Computed properties of Li3MoSe3F3 (R3)

This crystal was derived from Li3MoO3F3 (R3) by replacing O by Se.

Our DFT code relaxed the cell in HSE06, with our DFT code's soft PAW datasets, plane waves to 420 eV, Gaussian smearing of 0.1 eV. That geometry also served for revTPSS (VASP). A copy was also relaxed with r2SCAN (our DFT code) and PBEsol (our DFT code).

Computing times, on virtual CPUs of a shared AMD EPYC server
Method | k-points | One run
HSE06 (our DFT code) | 7×7×7 | 1.9 min on 8 CPUs
HSE06 (VASP) | 3×3×3 | not given
PBEsol (our DFT code) | 7×7×7 | 72 s on 1 CPU
r2SCAN (our DFT code) | 7×7×7 | 2.1 min on 1 CPU
revTPSS (VASP) | 7×7×7 | not given
PBEsol+DMFT (w2dynamics) | 8×8×8 | not given
One run is the wall time to compute the 10-atom cell from scratch, at fixed geometry with those k-points, plus any analysis of its bands, orbitals and charges, which differs between methods. Semilocal runs correct the energies, forces and stresses of HSE06 (VASP) for a coarse k-mesh, and a single run's time leaves them out. DMFT's k-points and times are for primitive cells, which can have fewer atoms, and one run covers its bands and all the iterations of its loop.

An atom moved by 1.4 Å as the cell relaxed, so its bonds may not be those that it was built with. A machine-learned potential finds that this structure, once disturbed, distorts and gains at least 57 meV per atom. The density of states is a broadened average over interpolated bands, and can be 20% or more from the value at the Fermi level itself.

data_Li3MoSe3F3
_symmetry_space_group_name_H-M 'R3'
_symmetry_Int_Tables_number 146
_cell_length_a 5.685
_cell_length_b 5.685
_cell_length_c 18.07
_cell_angle_alpha 90
_cell_angle_beta 90
_cell_angle_gamma 120
loop_
_atom_site_label
_atom_site_fract_x
_atom_site_fract_y
_atom_site_fract_z
Li1 0 0 0.9589
Li2 0 0 0.2928
Li3 0 0 0.5448
Se1 0.0198 0.331 0.0939
F1 0.0548 0.6653 0.2757
Mo1 0 0 0.7022

Method | Band gap (eV) | Formation energy (eV/atom) | Volume per atom (Å³) | Density of states at E_F (states/eV per atom)
HSE06 | 0.43 | −1.635 | 16.86 | n/a
r2SCAN | 0.13 | −1.738 | 16.75 | n/a
revTPSS | 0.00 | n/a | n/a | 0.04
PBEsol | 0.00 | −1.591 | 16.28 | 0.05

In HSE06 the gap is indirect; the valence edge is mainly Se p. The machine-learned potential MACE-MPA-0 has no result, as its cell changes shape by over a third as it relaxes. Dynamical mean-field theory (PBEsol+DMFT in w2dynamics; U = 3.7 eV and J = 0.53 eV on Mo d; a static U of 12 eV on F p and 3 eV on Se p) describes the paramagnet at 600 K. Such results depend on U and J, and some true Mott insulators stay metals. The paramagnet is a Fermi liquid. It has a mass enhancement of 1.1 and no large unscreened d moment.

At 0 K, PBEsol finds a vibration that is very soft or unstable.